Relaxed structures: HfZn2

One point defect at a time was put into HfZn2: Zn vacancy; Hf vacancy; Zn-on-Hf antisite. The perfect cell has 24 atoms. Its lattice was held, and the atoms relaxed.

A neutral Zn-on-Hf antisite in HfZn2 (Fd-3m), 24-atom cell, relaxed in PBE (VASP):
{"group": "P-43m", "cell": {"a": 7.346}, "sites": [["Hf", "3c", 0, 0.5, 0.5], ["Hf", "4e", 0.2404, 0.2404, 0.2404], ["Zn", "1a", 0, 0, 0], ["Zn", "4e", 0.3756, 0.3756, 0.6243], ["Zn", "12i", 0.1275, 0.1275, 0.6198]]}
